Relaxed structures: Ta4AuC3

The amount of B in Ta4AuC3 was varied, by putting it in place of one C atom (site 2 of 2) in cells of 48 and 16 atoms. In each cell the atoms and the lattice relaxed.

Ta4AuC3 (P63/mmc), relaxed in PBEsol:
{"group": "P6_3/mmc", "cell": {"a": 3.121, "c": 24.12}, "sites": [["Au", "2c", "1/3", "2/3", 0.25], ["C", "2a", 0, 0, 0], ["C", "4f", "1/3", "2/3", 0.6079], ["Ta", "4e", 0, 0, 0.1565], ["Ta", "4f", "1/3", "2/3", 0.0547]]}

Ta4AuC3 (P63/mmc), relaxed in r2SCAN+D3(BJ)-ATM+SOC:
{"group": "P6_3/mmc", "cell": {"a": 3.132, "c": 24.143}, "sites": [["Au", "2c", "1/3", "2/3", 0.25], ["C", "2a", 0, 0, 0], ["C", "4f", "1/3", "2/3", 0.608], ["Ta", "4e", 0, 0, 0.1566], ["Ta", "4f", "1/3", "2/3", 0.0549]]}

Ta4AuC3 (P63/mmc), relaxed in HSE06:
{"group": "P6_3/mmc", "cell": {"a": 3.124, "c": 24.355}, "sites": [["Au", "2c", "1/3", "2/3", 0.25], ["C", "2a", 0, 0, 0], ["C", "4f", "1/3", "2/3", 0.6072], ["Ta", "4e", 0, 0, 0.1555], ["Ta", "4f", "1/3", "2/3", 0.0546]]}

B substituting for C (site 2 of 2) in Ta4AuC3 (P63/mmc), 5.56% B, relaxed in r2SCAN:
{"group": "P31m", "cell": {"a": 5.437, "c": 24.32}, "sites": [["Au", "1a", 0, 0, 0.2498], ["Au", "2b", "1/3", "2/3", 0.2497], ["Au", "3c", 0, 0.3308, 0.7506], ["B", "1a", 0, 0, 0.6082], ["C", "1a", 0, 0, 0.8926], ["C", "2b", "1/3", "2/3", 0.6075], ["C", "2b", "1/3", "2/3", 0.8927], ["C", "3c", 0, 0.3334, 0.392], ["C", "3c", 0, 0.3334, 0.1077], ["C", "3c", 0, 0.6667, 0.0002], ["C", "3c", 0, 0.667, 0.4993], ["Ta", "1a", 0, 0, 0.0549], ["Ta", "1a", 0, 0, 0.4446], ["Ta", "2b", "1/3", "2/3", 0.0549], ["Ta", "2b", "1/3", "2/3", 0.445], ["Ta", "3c", 0, 0.3333, 0.5541], ["Ta", "3c", 0, 0.3334, 0.9455], ["Ta", "3c", 0, 0.6611, 0.6569], ["Ta", "3c", 0, 0.6662, 0.8443], ["Ta", "3c", 0, 0.6664, 0.3435], ["Ta", "3c", 0, 0.6667, 0.156]]}

B substituting for C (site 2 of 2) in Ta4AuC3 (P63/mmc), 5.56% B, relaxed in PBEsol:
{"group": "P31m", "cell": {"a": 5.404, "c": 24.218}, "sites": [["Au", "1a", 0, 0, 0.2498], ["Au", "2b", "1/3", "2/3", 0.2497], ["Au", "3c", 0, 0.3302, 0.7506], ["B", "1a", 0, 0, 0.6083], ["C", "1a", 0, 0, 0.8925], ["C", "2b", "1/3", "2/3", 0.6076], ["C", "2b", "1/3", "2/3", 0.8927], ["C", "3c", 0, 0.3333, 0.392], ["C", "3c", 0, 0.3333, 0.1077], ["C", "3c", 0, 0.6667, 0.0001], ["C", "3c", 0, 0.6672, 0.4994], ["Ta", "1a", 0, 0, 0.0548], ["Ta", "1a", 0, 0, 0.4448], ["Ta", "2b", "1/3", "2/3", 0.0548], ["Ta", "2b", "1/3", "2/3", 0.445], ["Ta", "3c", 0, 0.3334, 0.9455], ["Ta", "3c", 0, 0.3347, 0.5541], ["Ta", "3c", 0, 0.6601, 0.6571], ["Ta", "3c", 0, 0.6661, 0.8442], ["Ta", "3c", 0, 0.6666, 0.3434], ["Ta", "3c", 0, 0.6667, 0.156]]}

B substituting for C (site 2 of 2) in Ta4AuC3 (P63/mmc), 5.56% B, relaxed in r2SCAN+D3(BJ)-ATM+SOC:
{"group": "P31m", "cell": {"a": 5.425, "c": 24.213}, "sites": [["Au", "1a", 0, 0, 0.2498], ["Au", "2b", "1/3", "2/3", 0.2497], ["Au", "3c", 0, 0.3306, 0.7506], ["B", "1a", 0, 0, 0.6084], ["C", "1a", 0, 0, 0.8924], ["C", "2b", "1/3", "2/3", 0.6078], ["C", "2b", "1/3", "2/3", 0.8925], ["C", "3c", 0, 0.3333, 0.3917], ["C", "3c", 0, 0.3334, 0.1079], ["C", "3c", 0, 0.6667, 0.0002], ["C", "3c", 0, 0.667, 0.4993], ["Ta", "1a", 0, 0, 0.055], ["Ta", "1a", 0, 0, 0.4444], ["Ta", "2b", "1/3", "2/3", 0.055], ["Ta", "2b", "1/3", "2/3", 0.4449], ["Ta", "3c", 0, 0.3333, 0.5543], ["Ta", "3c", 0, 0.3334, 0.9454], ["Ta", "3c", 0, 0.6612, 0.6573], ["Ta", "3c", 0, 0.6662, 0.8439], ["Ta", "3c", 0, 0.6664, 0.343], ["Ta", "3c", 0, 0.6667, 0.1564]]}

B substituting for C (site 2 of 2) in Ta4AuC3 (P63/mmc), 5.56% B, relaxed in HSE06:
{"group": "P31m", "cell": {"a": 5.416, "c": 24.377}, "sites": [["Au", "1a", 0, 0, 0.2498], ["Au", "2b", "1/3", "2/3", 0.2497], ["Au", "3c", 0, 0.3308, 0.7506], ["B", "1a", 0, 0, 0.6077], ["C", "1a", 0, 0, 0.8931], ["C", "2b", "1/3", "2/3", 0.607], ["C", "2b", "1/3", "2/3", 0.8932], ["C", "3c", 0, 0.3334, 0.1072], ["C", "3c", 0, 0.3334, 0.3925], ["C", "3c", 0, 0.6667, 0.0001], ["C", "3c", 0, 0.667, 0.4993], ["Ta", "1a", 0, 0, 0.0546], ["Ta", "1a", 0, 0, 0.4449], ["Ta", "2b", "1/3", "2/3", 0.0546], ["Ta", "2b", "1/3", "2/3", 0.4453], ["Ta", "3c", 0, 0.3335, 0.9457], ["Ta", "3c", 0, 0.3338, 0.5539], ["Ta", "3c", 0, 0.6608, 0.6562], ["Ta", "3c", 0, 0.6662, 0.845], ["Ta", "3c", 0, 0.6665, 0.3442], ["Ta", "3c", 0, 0.6667, 0.1553]]}

B substituting for C (site 2 of 2) in Ta4AuC3 (P63/mmc), 16.7% B, relaxed in r2SCAN:
16
Lattice="3.1499 0 0 -1.575 2.7279 0 0 0 24.2976" pbc="T T T"
C 0 0 0.008
Ta 0 1.819 1.334
C 1.575 0.909 2.618
Ta 0 0 3.789
Au 0 1.819 6.053
Ta 0 0 8.321
C 1.575 0.909 9.506
Ta 0 1.819 10.798
C 0 0 12.1
Ta 1.575 0.909 13.437
B 0 1.819 14.783
Ta 0 0 16.018
Au 1.575 0.909 18.26
Ta 0 0 20.527
C 0 1.819 21.696
Ta 1.575 0.909 22.982

B substituting for C (site 2 of 2) in Ta4AuC3 (P63/mmc), 16.7% B, relaxed in PBEsol:
16
Lattice="3.131 0 0 -1.5655 2.7115 0 0 0 24.195" pbc="T T T"
C 0 0 0.01
Ta 0 1.808 1.328
C 1.566 0.904 2.609
Ta 0 0 3.777
Au 0 1.808 6.027
Ta 0 0 8.281
C 1.566 0.904 9.463
Ta 0 1.808 10.75
C 0 0 12.05
Ta 1.566 0.904 13.372
B 0 1.808 14.719
Ta 0 0 15.958
Au 1.566 0.904 18.185
Ta 0 0 20.44
C 0 1.808 21.606
Ta 1.566 0.904 22.889

B substituting for C (site 2 of 2) in Ta4AuC3 (P63/mmc), 16.7% B, relaxed in r2SCAN+D3(BJ)-ATM+SOC:
16
Lattice="3.1428 0 0 -1.5714 2.7217 0 0 0 24.1957" pbc="T T T"
C 0 0 0.008
Ta 0 1.814 1.331
C 1.571 0.907 2.612
Ta 0 0 3.782
Au 0 1.814 6.028
Ta 0 0 8.279
C 1.571 0.907 9.462
Ta 0 1.814 10.75
C 0 0 12.051
Ta 1.571 0.907 13.384
B 0 1.814 14.726
Ta 0 0 15.96
Au 1.571 0.907 18.183
Ta 0 0 20.431
C 0 1.814 21.6
Ta 1.571 0.907 22.882

B substituting for C (site 2 of 2) in Ta4AuC3 (P63/mmc), 16.7% B, relaxed in HSE06:
16
Lattice="3.1386 0 0 -1.5693 2.7181 0 0 0 24.35" pbc="T T T"
C 0 0 0.005
Ta 0 1.812 1.332
C 1.569 0.906 2.607
Ta 0 0 3.782
Au 0 1.812 6.069
Ta 0 0 8.359
C 1.569 0.906 9.545
Ta 0 1.812 10.828
C 0 0 12.13
Ta 1.569 0.906 13.463
B 0 1.812 14.808
Ta 0 0 16.041
Au 1.569 0.906 18.299
Ta 0 0 20.578
C 0 1.812 21.75
Ta 1.569 0.906 23.028
